Relaxed structures: V3GaN

One point defect at a time was put into V3GaN: V vacancy (site 2 of 2); Ga-on-V antisite (site 2 of 2). The perfect cell has 30 atoms. Its lattice was held, and the atoms relaxed.

V3GaN (Cmcm), relaxed in r2SCAN+SOC:
{"group": "Cmcm", "cell": {"a": 2.962, "b": 10.137, "c": 7.827}, "sites": [["Ga", "4c", 0, 0.2583, 0.75], ["N", "4a", 0, 0, 0], ["V", "4c", 0, 0.0336, 0.25], ["V", "8f", 0, 0.3735, 0.0448]]}

A neutral V vacancy (site 2 of 2) in V3GaN (Cmcm), 30-atom cell, relaxed in r2SCAN:
29
Lattice="4.442 -5.0681 0 -4.442 -5.0681 0 0 0 -7.8277" pbc="T T T"
N -1.437 -5.084 -7.802
N 4.398 -5.084 -7.802
V -0.016 -6.335 -7.467
V 2.978 -6.335 -7.467
Ga -1.625 -7.594 -5.956
Ga 0.145 -2.526 -5.956
V -0.019 -9.762 -5.874
Ga 1.481 -7.693 -5.9
V -1.461 -4.694 -5.874
V 1.481 -4.73 -5.866
V -0.025 -6.384 -4.289
V 2.986 -6.384 -4.289
V -2.961 -6.299 -4.13
N -0.015 -10.115 -3.888
N 1.481 -5.088 -3.922
N -1.465 -5.047 -3.888
V -2.961 -3.757 -3.596
V 0.011 -3.765 -3.604
V 2.95 -3.765 -3.604
V 1.481 -5.464 -1.985
Ga -0.01 -7.547 -1.927
V -1.459 -5.394 -1.925
Ga -1.47 -2.479 -1.927
Ga 1.481 -2.44 -1.9
V -0.021 -0.326 -1.925
V 0.021 -3.823 -0.365
V 2.941 -3.823 -0.365
V -2.961 -3.937 -0.327
N 1.481 -5.088 -0.008

A neutral V vacancy (site 2 of 2) in V3GaN (Cmcm), 30-atom cell, relaxed in PBEsol:
29
Lattice="4.3885 -5.0584 0 -4.3885 -5.0584 0 0 0 -7.8241" pbc="T T T"
N -1.442 -5.1 -7.803
N -0.021 -0.042 -7.803
V -0.012 -6.321 -7.491
V 2.938 -6.321 -7.491
V -0.016 -9.766 -5.882
Ga 1.463 -7.668 -5.891
Ga -1.59 -7.573 -5.948
V -1.447 -4.707 -5.882
V 1.463 -4.718 -5.868
Ga 0.127 -2.515 -5.948
V -0.019 -6.354 -4.259
V 2.944 -6.354 -4.259
V -2.926 -6.293 -4.109
N -0.014 -10.095 -3.899
N 1.463 -5.07 -3.925
N -1.449 -5.037 -3.899
V -2.926 -3.763 -3.616
V 0.011 -3.763 -3.614
V 2.915 -3.763 -3.614
V 1.463 -5.427 -1.981
Ga -0.003 -7.539 -1.931
V -1.433 -5.368 -1.929
Ga -1.46 -2.48 -1.931
Ga 1.463 -2.434 -1.88
V -0.03 -0.309 -1.929
V -2.926 -3.923 -0.297
V 0.007 -3.822 -0.342
V 2.919 -3.822 -0.342
N 1.463 -5.072 -0.009

A neutral V vacancy (site 2 of 2) in V3GaN (Cmcm), 30-atom cell, relaxed in r2SCAN+SOC:
29
Lattice="4.4423 -5.0685 0 -4.4423 -5.0685 0 0 0 -7.827" pbc="T T T"
N -1.436 -5.085 -7.802
N 4.397 -5.085 -7.802
V -0.016 -6.336 -7.465
V 2.978 -6.336 -7.465
Ga -1.625 -7.595 -5.955
Ga 0.144 -2.526 -5.955
V -0.019 -9.763 -5.874
Ga 1.481 -7.694 -5.9
V -1.461 -4.694 -5.874
V 1.481 -4.729 -5.866
V -0.024 -6.385 -4.29
V 2.986 -6.385 -4.29
V -2.962 -6.299 -4.131
N -0.016 -10.117 -3.888
N 1.481 -5.088 -3.921
N -1.465 -5.048 -3.888
V -2.962 -3.759 -3.596
V 0.01 -3.766 -3.603
V 2.952 -3.766 -3.603
V 1.481 -5.463 -1.983
Ga -0.009 -7.548 -1.926
V -1.459 -5.397 -1.924
Ga -1.472 -2.479 -1.926
Ga 1.481 -2.442 -1.903
V -0.021 -0.328 -1.924
V 0.021 -3.821 -0.364
V 2.941 -3.821 -0.364
V -2.962 -3.937 -0.327
N 1.481 -5.088 -0.007

A neutral Ga-on-V antisite (site 2 of 2) in V3GaN (Cmcm), 30-atom cell, relaxed in r2SCAN:
30
Lattice="4.442 -5.0681 0 -4.442 -5.0681 0 0 0 -7.8277" pbc="T T T"
Ga -2.961 -6.591 -7.499
V -0.021 -6.319 -7.475
V 2.983 -6.319 -7.475
V 0.01 -9.786 -5.902
Ga 1.481 -7.669 -5.889
V 1.481 -4.773 -5.861
V -1.49 -4.718 -5.902
Ga -1.467 -7.714 -5.815
Ga -0.014 -2.646 -5.815
V -0.008 -6.352 -4.271
V 2.97 -6.352 -4.271
V -2.961 -6.318 -4.183
N -4.427 -5.058 -3.941
N -1.496 -5.058 -3.941
N 1.481 -5.09 -3.902
V -2.961 -3.743 -3.574
V -0.003 -3.827 -3.548
V 2.964 -3.827 -3.548
Ga -0.042 -7.514 -1.951
V 1.481 -5.478 -1.955
V -1.461 -5.323 -1.966
Ga -1.439 -2.446 -1.951
Ga 1.481 -2.447 -2.018
V -0.02 -0.255 -1.966
V -2.961 -3.781 -0.343
V 0.031 -3.761 -0.324
V 2.93 -3.761 -0.324
N -0.032 -10.096 -0.024
N 1.481 -5.06 -0.015
N -1.449 -5.028 -0.024

A neutral Ga-on-V antisite (site 2 of 2) in V3GaN (Cmcm), 30-atom cell, relaxed in PBEsol:
30
Lattice="4.3885 -5.0584 0 -4.3885 -5.0584 0 0 0 -7.8241" pbc="T T T"
Ga -2.926 -6.596 -7.495
V -0.005 -6.296 -7.496
V 2.931 -6.296 -7.496
V 0.011 -9.809 -5.9
Ga 1.463 -7.658 -5.88
V -1.474 -4.751 -5.9
V 1.463 -4.722 -5.858
Ga -1.405 -7.687 -5.815
Ga -0.058 -2.629 -5.815
V -2.926 -6.32 -4.176
V 0.002 -6.322 -4.237
V 2.924 -6.322 -4.237
N -4.378 -5.056 -3.932
N -1.473 -5.056 -3.932
N 1.463 -5.058 -3.91
V -2.926 -3.772 -3.597
V -0.01 -3.806 -3.57
V 2.936 -3.806 -3.57
Ga -0.006 -7.504 -1.953
V 1.463 -5.396 -1.955
V -1.444 -5.334 -1.961
Ga 1.463 -2.46 -2.019
Ga -1.457 -2.445 -1.953
V -0.019 -0.276 -1.961
V -2.926 -3.794 -0.314
V 0.018 -3.749 -0.317
V 2.908 -3.749 -0.317
N -1.429 -5.026 -0.028
N 1.463 -5.03 -0.004
N 4.354 -5.026 -0.028

A neutral Ga-on-V antisite (site 2 of 2) in V3GaN (Cmcm), 30-atom cell, relaxed in r2SCAN+SOC:
30
Lattice="4.4423 -5.0685 0 -4.4423 -5.0685 0 0 0 -7.827" pbc="T T T"
Ga -2.962 -6.59 -7.501
V -0.023 -6.32 -7.474
V 2.984 -6.32 -7.474
V 0.009 -9.783 -5.902
Ga 1.481 -7.668 -5.889
V 1.481 -4.779 -5.86
V -1.49 -4.715 -5.902
Ga -1.472 -7.715 -5.814
Ga -0.009 -2.647 -5.814
V -0.009 -6.354 -4.272
V 2.971 -6.354 -4.272
V -2.962 -6.316 -4.181
N -4.427 -5.057 -3.941
N -1.496 -5.057 -3.941
N 1.481 -5.093 -3.901
V -2.962 -3.741 -3.573
V -0.002 -3.83 -3.546
V 2.963 -3.83 -3.546
Ga -0.046 -7.515 -1.951
V 1.481 -5.487 -1.955
V -1.46 -5.32 -1.966
Ga -1.435 -2.447 -1.951
Ga 1.481 -2.447 -2.019
V -0.021 -0.252 -1.966
V -2.962 -3.779 -0.344
V 0.033 -3.763 -0.324
V 2.929 -3.762 -0.324
N -0.031 -10.096 -0.023
N 1.481 -5.062 -0.016
N -1.45 -5.027 -0.023
